Magnetic moments of SmFe6Ga6 (Immm)

The starting structure is Materials Project mp-1219387.

Method
VASP relaxed the atoms and the lattice in PBE, with PBE PAW potentials (Fe_pv, Ga_d, Sm_3), a 520 eV cutoff, Gaussian smearing of 0.1 eV and 6×6×6 k-points along the computed cell's own vectors. The spins are collinear and spin–orbit coupling is left out, so no moment has an orbital part. An atom's moment is the part within a sphere round it, so the atoms' moments needn't add up to the cell's. In a test, such moments on V to Ni lay typically 0.2 to 0.4 μB from measured ordered moments. In a test, a search of spin orders like the one below ended with antiparallel spins for three in four known antiferromagnets, and with parallel ones for seven in eight ferromagnets.

Computing times, on virtual CPUs of a shared Intel Xeon server
Method | k-points | Work | Runs | Total CPU time
PBE (VASP) | 6×6×6 | 1 cell of 13 atoms, relaxed | 6 | 4.7 h
A total includes any relaxation, mostly from another method's geometry, and further runs for band edges, spin states, other properties or references, whose cells and meshes can differ.

The 4f electrons of Sm are frozen in the core, as in Sm³⁺, so no computed moment includes theirs. By Hund's rules the free ion has 0.71 μB, from spin and orbit together, and a crystal's field can lower that. The PBE formation energy is against the pure elements, each relaxed by the same method, and has no fitted corrections. In a test on known compounds, such values lay typically 0.05 eV per atom from measured enthalpies, and over 0.18 in one case of ten. It doesn't show whether the crystal is stable against other compounds.

Structure
The crystal is orthorhombic, Immm (No. 71), with a = 5.041 Å, b = 8.558 Å, c = 8.687 Å. These and the sites are of the conventional cell, and the computed one has 13 atoms.

Element | Site | Position | Spin moment in PBE, without the 4f electrons of Sm (μB)
Fe | 8k | 1/4, 1/4, 1/4 | 1.95
Fe | 4h | 1/2, 0.2438, 0 | 2.01
Ga | 4g | 0, 0.3344, 0 | −0.05
Ga | 4i | 0, 0, 0.3455 | −0.06
Ga | 4j | 1/2, 0, 0.1872 | −0.07
Sm | 2a | 0, 0, 0 | −0.13

Results
Property | Method and value
Net spin moment of the 13-atom cell, without the 4f electrons of Sm | PBE gives 11.11 μB
Formation energy | PBE gives −0.297 eV/atom
Volume | PBE gives 14.42 Å³ per atom

In PBE the state given has parallel spins, and no gap or one of under 0.1 eV. Its spins started with sizes of 3 μB on Fe. The crystal was first relaxed from a start with parallel spins, and two other patterns of signs were then tried at that geometry. The first state is the one given. The nearest other had antiparallel spins that cancel, and lay 22 meV per atom of Fe above it. An order that wasn't tried may lie lower. The relaxation kept the symmetry of the atoms and their starting spins. Any distortions of under 0.02 Å were then averaged out.